Crystal record: TiInSeS (R3m)

This crystal was built from ZrInSeS (R3m) by replacing Zr by Ti.

We optimised the atoms and lattice with plane-wave PBEsol in our DFT code, keeping the symmetry. For comparison we relaxed it with the machine-learned potential SevenNet-0, r2SCAN (our DFT code) and BEEF-vdW (VASP).

Computing times, on virtual CPUs of a shared AMD EPYC server
Method | k-points | One run
PBEsol (our DFT code) | 12×12×12 | 48 s on 1 CPU
BEEF-vdW (VASP) | 12×12×12 | not given
r2SCAN (our DFT code) | 12×12×12 | 90 s on 1 CPU
RPA@r2SCAN (VASP) | n/a | not given
SevenNet-0 | n/a | under 1 s on 1 CPU
PBEsol+DMFT (w2dynamics) | 12×12×12 | not given
One run is the wall time to compute the 4-atom cell from scratch, at fixed geometry with those k-points, plus any analysis of its bands, orbitals and charges, which differs between methods. The RPA's time for a cell covers about twenty starts of its program, on the primitive cell and several k-meshes, which count as one run. DMFT's k-points and times are for primitive cells, which can have fewer atoms, and one run covers its bands and all the iterations of its loop.

The formation energy's elemental references include the S8 molecule. The Fermi velocity is from interpolated bands, which at times puts it 10 to 20% too low. BEEF-vdW is a GGA with nonlocal correlation for dispersion forces, fitted with surface chemistry in mind. The density of states is a broadened average over interpolated bands, and can be 20% or more from the value at the Fermi level itself.

{"space_group": "R3m (No. 160, hexagonal axes)", "abc_angstrom": [3.421, 3.421, 24.3], "angles": [90, 90, 120], "sites": [["S", "3a", 0, 0, 0.2333], ["Se", "3a", 0, 0, 0.4428], ["Ti", "3a", 0, 0, 0.8419], ["In", "3a", 0, 0, 0.9991]]}

Property | PBEsol | SevenNet-0 | r2SCAN | BEEF-vdW
Formation energy (eV/atom) | −0.971 | −0.957 | −1.070 | −0.948
Volume per atom (Å³) | 20.52 | 22.47 | 22.07 | 22.89
Bulk modulus (GPa) | 48 | n/a | n/a | n/a
Density of states at E_F (states/eV per atom) | 0.53 | n/a | 0.56 | 0.64
Shear modulus (GPa) | 18 | n/a | n/a | n/a
Debye temperature from elasticity (K) | 219 | n/a | n/a | n/a
Highest phonon at Γ (cm⁻¹) | 357 | 301 | 362 | n/a
Mean Fermi velocity (10⁵ m/s) | 4.0 | n/a | 4.0 | 3.6

It has no band gap in PBEsol, and the states at the Fermi level are mainly Ti d and In p. Dynamical mean-field theory (PBEsol+DMFT in w2dynamics; U = 3.7 eV and J = 0.57 eV on Ti d; a static U of 3 eV on S p and 3 eV on Se p) describes the paramagnet at 600 K. Such results depend on U and J, and some true Mott insulators stay metals. The paramagnet is a Fermi liquid. It has a mass enhancement of 1.2 and no large unscreened d moment.

At 0 K, PBEsol finds no imaginary vibration at the zone centre, though r2SCAN finds a vibration that is very soft or unstable. The RPA's numerical error is about 5 meV per atom in a crystal with a clear gap and 15 in one without, or at times three times that, so it doesn't resolve smaller differences. In RPA@r2SCAN (VASP), at the PBEsol geometry and so with some strain energy, this crystal's formation energy from the elements is −1.047 eV/atom.